Relaxed structures: LaB6

In LaB6, every B atom was replaced by Al or Ga. Each began in the structure of LaB6, and the atoms and the lattice relaxed within its symmetry.

LaB6 (Pm-3m), relaxed in rSCAN (GPAW):
{"group": "Pm-3m", "cell": {"a": 4.146}, "sites": [["B", "6f", 0.2, 0.5, 0.5], ["La", "1a", 0, 0, 0]]}

LaAl6 (Pm-3m), unstable to distortion according to a learned potential, relaxed in WC (GPAW):
{"group": "Pm-3m", "cell": {"a": 6.034}, "sites": [["Al", "6f", 0.1975, 0.5, 0.5], ["La", "1a", 0, 0, 0]]}

LaAl6 (Pm-3m), unstable to distortion according to a learned potential, relaxed in rSCAN (GPAW):
{"group": "Pm-3m", "cell": {"a": 6.035}, "sites": [["Al", "6f", 0.1978, 0.5, 0.5], ["La", "1a", 0, 0, 0]]}

LaGa6 (Pm-3m), unstable to distortion according to a learned potential, relaxed in WC (GPAW):
{"group": "Pm-3m", "cell": {"a": 5.864}, "sites": [["Ga", "6f", 0.194, 0.5, 0.5], ["La", "1a", 0, 0, 0]]}

LaGa6 (Pm-3m), unstable to distortion according to a learned potential, relaxed in rSCAN (GPAW):
{"group": "Pm-3m", "cell": {"a": 5.845}, "sites": [["Ga", "6f", 0.1944, 0.5, 0.5], ["La", "1a", 0, 0, 0]]}

LaGa6 (Pm-3m), unstable to distortion according to a learned potential, relaxed in LDA (CP2K):
{"group": "Pm-3m", "cell": {"a": 5.765}, "sites": [["Ga", "6f", 0.1944, 0.5, 0.5], ["La", "1a", 0, 0, 0]]}
